Relaxed structures: CdIn2S4

In CdIn2S4, every Cd atom was replaced by Mg or Zn. Each began in the structure of CdIn2S4, and the atoms and the lattice relaxed within its symmetry.

CdIn2S4 (Fd-3m), relaxed in PBEsol (VASP):
{"group": "Fd-3m", "origin": 2, "cell": {"a": 10.856}, "sites": [["Cd", "8a", 0.125, 0.125, 0.125], ["In", "16d", 0, 0, 0.5], ["S", "32e", 0.0094, 0.0094, 0.7406]]}

CdIn2S4 (Fd-3m), relaxed in PBE (GPAW):
{"group": "Fd-3m", "origin": 2, "cell": {"a": 11.0}, "sites": [["Cd", "8a", 0.125, 0.125, 0.125], ["In", "16d", 0, 0, 0.5], ["S", "32e", 0.0096, 0.0096, 0.7404]]}

CdIn2S4 (Fd-3m), relaxed in MS2 (GPAW):
{"group": "Fd-3m", "origin": 2, "cell": {"a": 10.892}, "sites": [["Cd", "8a", 0.125, 0.125, 0.125], ["In", "16d", 0, 0, 0.5], ["S", "32e", 0.0096, 0.0096, 0.7404]]}

MgIn2S4 (Fd-3m), relaxed in PBEsol (VASP):
{"group": "Fd-3m", "origin": 2, "cell": {"a": 10.757}, "sites": [["In", "16d", 0, 0, 0.5], ["Mg", "8a", 0.125, 0.125, 0.125], ["S", "32e", 0.0072, 0.0072, 0.7428]]}

MgIn2S4 (Fd-3m), relaxed in MS2 (GPAW):
{"group": "Fd-3m", "origin": 2, "cell": {"a": 10.775}, "sites": [["In", "16d", 0, 0, 0.5], ["Mg", "8a", 0.125, 0.125, 0.125], ["S", "32e", 0.0072, 0.0072, 0.7428]]}

ZnIn2S4 (Fd-3m), relaxed in PBEsol (VASP):
{"group": "Fd-3m", "origin": 2, "cell": {"a": 10.585}, "sites": [["In", "16d", 0, 0, 0.5], ["S", "32e", 0.0039, 0.0039, 0.7461], ["Zn", "8a", 0.125, 0.125, 0.125]]}

ZnIn2S4 (Fd-3m), relaxed in MS2 (GPAW):
{"group": "Fd-3m", "origin": 2, "cell": {"a": 10.622}, "sites": [["In", "16d", 0, 0, 0.5], ["S", "32e", 0.0042, 0.0042, 0.7458], ["Zn", "8a", 0.125, 0.125, 0.125]]}

ZnIn2S4 (Fd-3m), held on the lattice of CdIn2S4, relaxed in PBEsol (VASP):
{"group": "Fd-3m", "origin": 2, "cell": {"a": 10.856}, "sites": [["In", "16d", 0, 0, 0.5], ["S", "32e", 0.0051, 0.0051, 0.7449], ["Zn", "8a", 0.125, 0.125, 0.125]]}

ZnIn2S4 (Fd-3m), held on the lattice of CdIn2S4, relaxed in MS2 (GPAW):
{"group": "Fd-3m", "origin": 2, "cell": {"a": 10.892}, "sites": [["In", "16d", 0, 0, 0.5], ["S", "32e", 0.0055, 0.0055, 0.7445], ["Zn", "8a", 0.125, 0.125, 0.125]]}
